Orthorhombic HfZrNi2Au from first principles

HfZrNi2Au was derived from Hf2Ni2Au (P4/mbm) by replacing 50% of the Hf by Zr in an ordered pattern.

Structure relaxed by r2SCAN in the program VASP. Relaxed separately: the machine-learned potential PET-OMat-S.

Computing times, on virtual CPUs of a shared Intel Xeon server
Method | k-points | One run
r2SCAN (VASP) | 5×5×9 | not given
r2SCAN (GPAW) | 5×5×9 | 6.2 min on 8 CPUs
SCAN+rVV10 (VASP) | 5×5×9 | not given
PET-OMat-S | n/a | under 1 s on 1 CPU
One run is the wall time to compute the 10-atom cell from scratch, at fixed geometry with those k-points, plus any analysis of its bands, orbitals and charges, which differs between methods.

The properties listed below are for a state with no moment on Ni. The density of states is a broadened average over interpolated bands, and can be 20% or more from the value at the Fermi level itself.

The crystal is orthorhombic (Cmmm). Its primitive cell in fractional coordinates:
a, b, c = 6.964, 6.964, 3.297 Å; α, β, γ = 90°, 90°, 89.89°
Ni 0.3766 0.8766 0.5
Ni 0.6234 0.1234 0.5
Ni 0.1254 0.3746 0.5
Ni 0.8746 0.6254 0.5
Zr 0.1736 0.6736 0
Zr 0.8264 0.3264 0
Hf 0.328 0.172 0
Hf 0.672 0.828 0
Au 0 0 0.5
Au 0.5 0.5 0.5

At 0 K, PET-OMat-S finds it unstable, with imaginary vibration in a supercell of 40 atoms (down to 44i cm⁻¹).

Property | r2SCAN | PET-OMat-S
Formation energy (eV/atom) | −0.592 | −0.589
Volume per atom (Å³) | 15.99 | 16.31
Bulk modulus (GPa) | n/a | 156
Density of states within 0.4 eV of E_F (states/eV per atom) | 0.61 | n/a

It has no band gap in r2SCAN.